Relaxed structures: Sn

In pure Sn, every Sn atom was replaced by C or Ge. Each began in the structure of Sn, and the atoms and the lattice relaxed within its symmetry.

Sn (P63/mmc), relaxed in r2SCAN (our DFT code):
{"group": "P6_3/mmc", "cell": {"a": 4.629, "c": 7.624}, "sites": [["Sn", "4f", "1/3", "2/3", 0.0629]]}

Sn (P63/mmc), relaxed in MS2 (VASP):
{"group": "P6_3/mmc", "cell": {"a": 4.606, "c": 7.572}, "sites": [["Sn", "4f", "1/3", "2/3", 0.0627]]}

Sn (P63/mmc), relaxed in r2SCAN-L (VASP):
{"group": "P6_3/mmc", "cell": {"a": 4.645, "c": 7.628}, "sites": [["Sn", "4f", "1/3", "2/3", 0.0627]]}

C (P63/mmc), relaxed in MS2 (VASP):
{"group": "P6_3/mmc", "cell": {"a": 2.5, "c": 4.158}, "sites": [["C", "4f", "1/3", "2/3", 0.0627]]}

C (P63/mmc), relaxed in r2SCAN-L (VASP):
{"group": "P6_3/mmc", "cell": {"a": 2.51, "c": 4.179}, "sites": [["C", "4f", "1/3", "2/3", 0.0628]]}

Ge (P63/mmc), relaxed in MS2 (VASP):
{"group": "P6_3/mmc", "cell": {"a": 4.008, "c": 6.609}, "sites": [["Ge", "4f", "1/3", "2/3", 0.0629]]}

Ge (P63/mmc), relaxed in r2SCAN-L (VASP):
{"group": "P6_3/mmc", "cell": {"a": 4.023, "c": 6.636}, "sites": [["Ge", "4f", "1/3", "2/3", 0.0631]]}
